Crystal record: Ga5P3As2 (Imm2)

Ga5P3As2 was derived from In5P3As2 (Imm2; itself made from InP by substitution) by replacing In by Ga.

We optimised the atoms and lattice with plane-wave PBEsol, keeping the symmetry. We then ran the hybrid PBE0+D4 on the result.

Computing times, on virtual CPUs of a shared Intel Xeon (Granite Rapids) server
Method | k-points | One run
PBEsol | 6×6×6 | 3.3 min on 1 CPU
r2SCAN | 6×6×6 | 78 s on 1 CPU
PBE0+D4 | 3×3×3 | 6.4 min on 1 CPU
One run is the wall time to compute the 10-atom cell from scratch, at fixed geometry with those k-points, plus any analysis of its bands, orbitals and charges, which differs between methods.

The formation energy's elemental references include orthorhombic P.

data_Ga5P3As2
_symmetry_space_group_name_H-M 'Imm2'
_symmetry_Int_Tables_number 44
_cell_length_a 3.91
_cell_length_b 19.544
_cell_length_c 5.518
_cell_angle_alpha 90
_cell_angle_beta 90
_cell_angle_gamma 90
loop_
_atom_site_label
_atom_site_fract_x
_atom_site_fract_y
_atom_site_fract_z
P1 0 0.0969 0.7498
P2 0.5 0 0.2506
As1 0 0.3014 0.7501
Ga1 0 0.1964 0.9901
Ga2 0 0.4033 0.0066
Ga3 0 0 0.0063

Method | Band gap (eV) | Formation energy (eV/atom) | Volume per atom (Å³) | Bulk modulus (GPa)
PBEsol | 1.13 | −0.366 | 21.08 | 78
PBE0+D4 | 2.80 | n/a | n/a | n/a

In PBEsol the gap is direct; the valence edge is mainly As p and P p; the conduction edge is mainly Ga s and P s. The tight-binding model GFN1-xTB disagrees on the volume per atom, giving 23.05 Å³. r2SCAN in a DFT program disagrees on the formation energy, giving −0.493 eV/atom.

The measured band gap is 2.1 eV at 300 K (quoted by Dudarev et al., 2023; on samples of about this composition whose sites are disordered), while PBE0+D4 gives 2.80 eV. The measured highest zone-centre phonon is 369.5 cm⁻¹ (quoted by Elmahjoubi et al., 2024; on samples of about this composition whose sites are disordered), while PBEsol gives 376 cm⁻¹.

At 0 K, PBEsol finds no imaginary vibration at the zone centre.